Computed properties of Ti3MoCo2Si3 (Amm2)

The starting structure is that of TiCoSi (P-62m), with 1/3 of the Co replaced by Mo in one ordered arrangement.

Our DFT code relaxed the cell in r2SCAN, with our DFT code's soft PAW datasets, plane waves to 500 eV, Gaussian smearing of 0.1 eV. That geometry also served for the hybrid HSEsol+SOC (our DFT code). A copy was also relaxed with the hybrid HSE06 (our DFT code) and PBEsol (our DFT code).

Computing times, on virtual CPUs of a shared Intel Xeon server
Method | k-points | One run
r2SCAN (our DFT code) | 10×6×6 | 2.8 min on 1 CPU
r2SCAN (VASP) | 10×6×6 | not given
PBEsol (our DFT code) | 10×6×6 | 1.9 min on 1 CPU
mBEEF (VASP) | 10×6×6 | not given
r2SCAN+rVV10 (our DFT code) | 10×6×6 | 86 s on 1 CPU
HSEsol+SOC (our DFT code) | 10×6×6 | 8.1 min on 16 CPUs
HSE06 (our DFT code) | 10×6×6 | 2.1 min on 6 CPUs
One run is the wall time to compute the 9-atom cell from scratch, at fixed geometry with those k-points, plus any analysis of its bands, orbitals and charges, which differs between methods.

The properties listed below are for a state with no moment on Co. HSE06 tends to make a metal's bands too wide and its moments too large, so a GGA is often nearer to measurement. HSEsol+SOC tends to make a metal's bands too wide and its moments too large, so a GGA is often nearer to measurement. HSEsol is HSE06's screened hybrid on PBEsol in place of PBE. The density of states is a broadened average over interpolated bands, and can be 20% or more from the value at the Fermi level itself.

{"space_group": "Amm2 (No. 38)", "abc_angstrom": [3.446, 10.767, 6.54], "angles": [90, 90, 90], "sites": [["Si", "4d", 0, 0.1738, 0.4873], ["Si", "2b", 0.5, 0, 0.0304], ["Ti", "4e", 0.5, 0.2985, 0.2814], ["Ti", "2b", 0.5, 0, 0.416], ["Co", "4d", 0, 0.1246, 0.1294], ["Mo", "2a", 0, 0, 0.7572]]}

At 0 K, the machine-learned potential MACE-MPA-0 finds it unstable, with imaginary vibration in a supercell of 18 atoms (down to 73i cm⁻¹).

Property | r2SCAN | HSE06 | PBEsol | HSEsol+SOC
Formation energy (eV/atom) | −0.710 | −0.650 | −0.801 | n/a
Volume per atom (Å³) | 13.48 | 13.31 | 13.29 | n/a
Density of states at E_F (states/eV per atom) | 0.54 | 0.37 | 0.57 | 0.37

It has no band gap in r2SCAN, and the states at the Fermi level are mainly Ti d and Co d. It has none in HSEsol+SOC or HSE06 either.